Relaxed structures: PbVO2S

Hydrostatic pressure was applied to PbVO2S. The atoms and the lattice relaxed at each pressure.

PbVO2S (P4/mmm), spin-polarized, unstable to distortion according to a learned potential, relaxed in PBE (VASP):
{"group": "P4/mmm", "cell": {"a": 3.908, "c": 4.922}, "sites": [["O", "2e", 0, 0.5, 0.5], ["Pb", "1a", 0, 0, 0], ["S", "1c", 0.5, 0.5, 0], ["V", "1d", 0.5, 0.5, 0.5]]}

PbVO2S (P4/mmm), at 3 GPa, spin-polarized, relaxed in PBE (VASP):
{"group": "P4/mmm", "cell": {"a": 3.886, "c": 4.85}, "sites": [["O", "2e", 0, 0.5, 0.5], ["Pb", "1a", 0, 0, 0], ["S", "1c", 0.5, 0.5, 0], ["V", "1d", 0.5, 0.5, 0.5]]}

PbVO2S (P4/mmm), at 6 GPa, spin-polarized, relaxed in PBE (VASP):
{"group": "P4/mmm", "cell": {"a": 3.866, "c": 4.787}, "sites": [["O", "2e", 0, 0.5, 0.5], ["Pb", "1a", 0, 0, 0], ["S", "1c", 0.5, 0.5, 0], ["V", "1d", 0.5, 0.5, 0.5]]}

PbVO2S (P4/mmm), at 9 GPa, spin-polarized, relaxed in PBE (VASP):
{"group": "P4/mmm", "cell": {"a": 3.847, "c": 4.732}, "sites": [["O", "2e", 0, 0.5, 0.5], ["Pb", "1a", 0, 0, 0], ["S", "1c", 0.5, 0.5, 0], ["V", "1d", 0.5, 0.5, 0.5]]}
